Relaxed structures: Ga2PBi

Films of Ga2PBi with (11-20) faces were cut to different thicknesses. Each has the bulk's composition, and bare surfaces. Indices refer to the conventional cell of the ordered crystal (R3m). The in-plane lattice was held at the bulk's, and all atoms relaxed.

The (11-20) surface of Ga2PBi (R3m), 4.2 Å film, relaxed in PBE (Quantum ESPRESSO):
8
Lattice="7.4076 0.001 0 -2.3918 6.8856 0 0 0 15.1048" pbc="T T F"
Bi 1.097 4.431 5.966
P 5.971 1 6.579
Ga -1.09 3.257 7.249
Ga 1.604 6.806 7.302
Ga 2.8 3.363 7.803
Ga -2.286 6.7 7.856
P 4.775 4.443 8.526
Bi 2.293 0.988 9.138

The (11-20) surface of Ga2PBi (R3m), 6.3 Å film, relaxed in PBE (Quantum ESPRESSO):
12
Lattice="7.4076 0.001 0 -2.3918 6.8856 0 0 0 17.2096" pbc="T T F"
Bi 1.324 4.204 6.055
P 6.165 0.9 6.497
Ga 1.637 6.825 6.813
Ga 6.276 3.246 7.012
Ga 7.02 0.058 8.605
Bi 2.267 0.994 8.605
Ga 2.45 3.768 8.605
P 4.817 4.429 8.605
Ga 6.276 3.246 10.198
Ga 1.637 6.825 10.396
P 6.165 0.9 10.713
Bi 1.324 4.204 11.154

The (11-20) surface of Ga2PBi (R3m), 8.4 Å film, relaxed in PBE (Quantum ESPRESSO):
16
Lattice="7.4076 0.001 0 -2.3918 6.8856 0 0 0 19.3144" pbc="T T F"
Bi 1.271 4.243 5.873
P 6.175 0.892 6.632
Ga 1.667 6.744 6.949
Ga -1.04 3.246 7.133
Ga 2.571 3.648 8.266
P 4.851 4.385 8.623
Ga 4.721 6.881 8.646
Bi 2.355 0.95 8.761
Bi 1.159 4.393 10.553
P 6.047 0.942 10.691
Ga 5.917 3.439 10.668
Ga 3.767 0.205 11.049
Ga -2.236 6.689 12.181
Ga 2.863 3.301 12.366
P 4.979 4.335 12.683
Bi 2.467 0.8 13.441
